Relaxed structures: Sn7Si9

In Sn7Si9, one Si atom in 27 (site 3 of 9) was replaced by B, Al or As. All runs used one cell of 48 atoms, in which the atoms and the lattice relaxed.

Sn7Si9 (Cm), relaxed in PBEsol:
{"group": "Cm", "cell": {"a": 7.239, "b": 4.181, "c": 27.548, "beta": 94.99}, "sites": [["Si", "2a", 0.0602, 0, 0.1805], ["Si", "2a", 0.1523, 0, 0.4571], ["Si", "2a", 0.156, 0.5, 0.968], ["Si", "2a", 0.1845, 0.5, 0.0535], ["Si", "2a", 0.2829, 0.5, 0.3486], ["Si", "2a", 0.3113, 0.5, 0.4342], ["Si", "2a", 0.315, 0, 0.9449], ["Si", "2a", 0.4106, 0.5, 0.7321], ["Si", "2a", 0.4391, 0.5, 0.8173], ["Sn", "2a", 0.0287, 0, 0.0861], ["Sn", "2a", 0.0326, 0.5, 0.5975], ["Sn", "2a", 0.0664, 0.5, 0.6996], ["Sn", "2a", 0.1839, 0, 0.5514], ["Sn", "2a", 0.2834, 0, 0.8501], ["Sn", "2a", 0.4044, 0, 0.2131], ["Sn", "2a", 0.4386, 0, 0.3159]]}

B substituting for Si (site 3 of 9) in Sn7Si9 (Cm), 1 in 27, relaxed in PBEsol:
48
Lattice="6.2135 3.5891 -0.0001 -0.0015 -7.1756 -0.0002 2.072 -1.1962 -27.4066" pbc="T T T"
Si 2.07 -3.587 -25.886
Si 6.212 -3.586 -25.909
Si 4.142 0.001 -25.908
Sn 4.15 -4.788 -24.969
Sn 2.072 -1.187 -24.967
Sn 6.206 -1.2 -24.967
Si 4.153 -4.79 -22.386
Si 2.071 -1.182 -22.385
Si 6.201 -1.201 -22.385
Sn 2.071 -5.96 -21.432
Sn 4.125 -2.402 -21.432
Sn 6.231 1.187 -21.432
Sn 2.072 -5.743 -18.608
Sn 3.938 -2.511 -18.608
Sn 6.421 1.077 -18.608
Si 6.215 -3.588 -17.916
Si 4.145 -0.001 -17.916
B 2.073 -3.589 -17.822
Si 2.073 -3.589 -15.801
Si 6.214 -3.588 -15.578
Si 4.144 0 -15.578
Si 4.123 -4.773 -14.968
Si 2.074 -1.222 -14.968
Si 6.237 -1.184 -14.968
Sn 4.115 -4.768 -12.38
Sn 2.069 -1.224 -12.381
Sn 6.236 -1.179 -12.381
Sn 2.072 -6.005 -11.081
Sn 4.165 -2.381 -11.081
Sn 6.195 1.207 -11.079
Sn 2.068 -5.983 -8.284
Sn 4.143 -2.388 -8.284
Sn 6.208 1.2 -8.281
Si 2.07 -3.587 -7.378
Si 6.211 -3.585 -7.365
Si 4.141 0.001 -7.364
Si 2.07 -3.587 -5.041
Si 6.211 -3.584 -5.03
Si 4.139 0.001 -5.03
Sn 4.14 -4.782 -4.112
Sn 2.069 -1.198 -4.112
Sn 6.214 -1.191 -4.112
Si 4.141 -4.783 -1.51
Si 2.069 -1.197 -1.509
Si 6.213 -1.192 -1.51
Si 2.07 -5.98 -0.842
Si 4.142 -2.391 -0.842
Si 6.213 1.197 -0.826

Al substituting for Si (site 3 of 9) in Sn7Si9 (Cm), 1 in 27, relaxed in PBEsol:
48
Lattice="6.2693 3.6243 -0.0044 -0.0042 -7.2415 -0.0045 2.1177 -1.2228 -27.5511" pbc="T T T"
Si 2.114 -3.635 -26.1
Si 6.291 -3.633 -26.088
Si 4.205 -0.012 -26.084
Sn 4.202 -4.84 -25.19
Sn 2.119 -1.23 -25.19
Sn 6.303 -1.218 -25.194
Si 4.184 -4.83 -22.599
Si 2.112 -1.235 -22.6
Si 6.304 -1.209 -22.604
Sn 2.111 -6.072 -21.695
Sn 4.223 -2.415 -21.695
Sn 6.277 1.205 -21.695
Sn 2.106 -6.075 -18.88
Sn 4.223 -2.409 -18.88
Sn 6.261 1.215 -18.879
Si 6.291 -3.631 -17.986
Si 4.203 -0.013 -17.981
Al 2.112 -3.634 -17.945
Si 6.282 -3.626 -15.622
Si 4.195 -0.008 -15.617
Si 2.1 -3.627 -15.523
Si 4.196 -4.837 -14.949
Si 2.107 -1.214 -14.938
Si 6.283 -1.216 -14.942
Sn 4.209 -4.845 -12.355
Sn 2.097 -1.175 -12.344
Sn 6.244 -1.226 -12.348
Sn 2.103 -6.013 -11.067
Sn 4.168 -2.437 -11.067
Sn 6.308 1.187 -11.073
Sn 2.089 -6.028 -8.265
Sn 4.174 -2.417 -8.265
Sn 6.275 1.206 -8.27
Si 2.093 -3.623 -7.357
Si 6.272 -3.622 -7.381
Si 4.186 -0.001 -7.377
Si 2.084 -3.618 -5.022
Si 6.264 -3.618 -5.043
Si 4.178 0.003 -5.038
Sn 4.18 -4.828 -4.132
Sn 2.093 -1.204 -4.127
Sn 6.267 -1.208 -4.131
Si 4.177 -4.826 -1.527
Si 2.091 -1.204 -1.523
Si 6.267 -1.206 -1.527
Si 2.089 -6.035 -0.884
Si 4.18 -2.414 -0.884
Si 6.273 1.208 -0.896

As substituting for Si (site 3 of 9) in Sn7Si9 (Cm), 1 in 27, relaxed in PBEsol:
48
Lattice="6.275 3.6285 0.0049 -0.0049 -7.2485 0.0049 2.0579 -1.1882 -27.4406" pbc="T T T"
Si 2.055 -3.604 -25.978
Si 6.237 -3.603 -25.974
Si 4.15 0.022 -25.979
Sn 4.145 -4.81 -25.09
Sn 2.059 -1.188 -25.092
Sn 6.24 -1.186 -25.088
Si 4.152 -4.815 -22.495
Si 2.06 -1.183 -22.497
Si 6.236 -1.19 -22.492
Sn 2.058 -6.013 -21.603
Sn 4.143 -2.401 -21.603
Sn 6.248 1.227 -21.609
Sn 2.062 -6.116 -18.777
Sn 4.234 -2.353 -18.777
Sn 6.173 1.27 -18.785
As 2.065 -3.609 -17.873
Si 6.244 -3.614 -17.789
Si 4.163 0.022 -17.794
Si 2.052 -3.602 -15.457
Si 6.251 -3.618 -15.452
Si 4.171 0.019 -15.457
Si 4.167 -4.823 -14.908
Si 2.062 -1.206 -14.9
Si 6.257 -1.18 -14.896
Sn 4.166 -4.822 -12.317
Sn 2.074 -1.22 -12.31
Sn 6.275 -1.183 -12.306
Sn 2.082 -6.042 -11.05
Sn 4.18 -2.408 -11.05
Sn 6.253 1.224 -11.031
Sn 2.081 -6.038 -8.245
Sn 4.177 -2.409 -8.245
Sn 6.267 1.216 -8.23
Si 2.086 -3.622 -7.357
Si 6.264 -3.616 -7.345
Si 4.175 0.006 -7.35
Si 2.085 -3.621 -5.02
Si 6.266 -3.616 -5.008
Si 4.176 0.004 -5.013
Sn 4.174 -4.827 -4.114
Sn 2.085 -1.207 -4.117
Sn 6.27 -1.2 -4.112
Si 4.176 -4.828 -1.511
Si 2.088 -1.207 -1.513
Si 6.271 -1.202 -1.508
Si 2.086 -6.037 -0.88
Si 4.178 -2.414 -0.88
Si 6.272 1.213 -0.879
